Relaxed structures: Mn2Co3Ni3

In Mn2Co3Ni3, every Ni atom was replaced by Fe or Pt. Each began in the structure of Mn2Co3Ni3, and the atoms and the lattice relaxed within its symmetry.

Mn2Co3Ni3 (Pmm2), spin-polarized, relaxed in r2SCAN (VASP) (doubtful):
{"group": "Pmm2", "cell": {"a": 3.363, "b": 5.196, "c": 5.233}, "sites": [["Co", "1a", 0, 0, 0.5029], ["Co", "2h", 0.5, 0.2505, 0.7516], ["Mn", "1a", 0, 0, 0.0067], ["Mn", "1b", 0, 0.5, 0.4923], ["Ni", "1b", 0, 0.5, 0.9983], ["Ni", "2h", 0.5, 0.2509, 0.2483]]}

Mn2Co3Pt3 (Pmm2), spin-polarized, relaxed in r2SCAN (VASP) (doubtful):
{"group": "Pmm2", "cell": {"a": 3.465, "b": 5.577, "c": 5.619}, "sites": [["Co", "1a", 0, 0, 0.5227], ["Co", "2h", 0.5, 0.2409, 0.7451], ["Mn", "1a", 0, 0, 0.9883], ["Mn", "1b", 0, 0.5, 0.5059], ["Pt", "1b", 0, 0.5, 0.9721], ["Pt", "2h", 0.5, 0.2445, 0.2603]]}

Mn2Co3Pt3 (Pmm2), held on the lattice of Mn2Co3Ni3, spin-polarized, relaxed in PBEsol (VASP):
{"group": "Pmm2", "cell": {"a": 3.46, "b": 4.901, "c": 4.906}, "sites": [["Co", "1a", 0, 0, 0.5189], ["Co", "2h", 0.5, 0.2404, 0.7482], ["Mn", "1a", 0, 0, 0.9753], ["Mn", "1b", 0, 0.5, 0.5096], ["Pt", "1b", 0, 0.5, 0.9797], ["Pt", "2h", 0.5, 0.2454, 0.26]]}

Mn2Co3Pt3 (Pmm2), held on the lattice of Mn2Co3Ni3, spin-polarized, relaxed in r2SCAN (VASP) (doubtful):
{"group": "Pmm2", "cell": {"a": 3.37, "b": 5.189, "c": 5.229}, "sites": [["Co", "1a", 0, 0, 0.5227], ["Co", "2h", 0.5, 0.2374, 0.7441], ["Mn", "1a", 0, 0, 0.9847], ["Mn", "1b", 0, 0.5, 0.5094], ["Pt", "1b", 0, 0.5, 0.9753], ["Pt", "2h", 0.5, 0.245, 0.2599]]}
